Pd4CoIr7 (C2)

Pd4CoIr7 was modelled from RuCo2 (Immm; itself made from Co by substitution) by replacing 87.5% of the Co by Ir in an ordered pattern, then replacing Ru by Pd.

Our DFT code relaxed the cell in PBEsol, with our DFT code's soft PAW datasets, plane waves to 420 eV, Gaussian smearing of 0.1 eV. That geometry also served for the hybrid HSE06 (our DFT code). A copy was also relaxed with the machine-learned potential MACE-MPA-0.

Computing times, on virtual CPUs of a shared AMD EPYC server
Method | k-points | One run
PBEsol (our DFT code) | 7×5×5 | 1.9 min on 2 CPUs
r2SCAN (VASP) | 7×5×5 | not given
v2-sregTM (VASP) | 7×5×5 | not given
HSE06 (our DFT code) | 7×5×5 | 3.1 min on 16 CPUs
HSEsol (our DFT code) | 7×5×5 | 3.9 min on 16 CPUs
MACE-MPA-0 | n/a | under 1 s on 1 CPU
One run is the wall time to compute the 12-atom cell from scratch, at fixed geometry with those k-points, plus any analysis of its bands, orbitals and charges, which differs between methods.

HSE06 tends to make a metal's bands too wide and its moments too large, so a GGA is often nearer to measurement. Bulk Pd4CoIr7 was computed with parallel spins. At its relaxed geometry under PBEsol, the lower of two antiparallel starts ends within 15 meV per magnetic atom, so the true order is left open.

Formation energy (eV/atom): PBEsol gives 0.108, MACE-MPA-0 gives 0.111
Spin moment per atom (μB): PBEsol gives 0.22, HSE06 gives 0.25
Volume per atom (Å³): PBEsol gives 13.92, MACE-MPA-0 gives 14.40
Bulk modulus (GPa): MACE-MPA-0 gives 271

It has no band gap in PBEsol, and the states at the Fermi level are mainly Ir d and Pd d. It has none in HSE06 or HSEsol either.

At 0 K, MACE-MPA-0 finds no imaginary vibration in a supercell of 24 atoms. In PBEsol it is unstable against its elements.

The crystal is monoclinic, C2 (No. 5), with a = 8.977 Å, b = 8.106 Å, c = 4.668 Å, β = 100.4°. Its sites are Ir 4c (0.249, 0.079, 0.751), 2b (0, 0.578, 1/2), 2a (0, 0.078, 0), 4c (0.249, 0.921, 0.249), 2a (0, 0.420, 0); Co 2b (0, 0.922, 1/2); Pd 4c (0.252, 0.251, 0.254), 2b (0, 0.246, 1/2), 2a (0, 0.752, 0).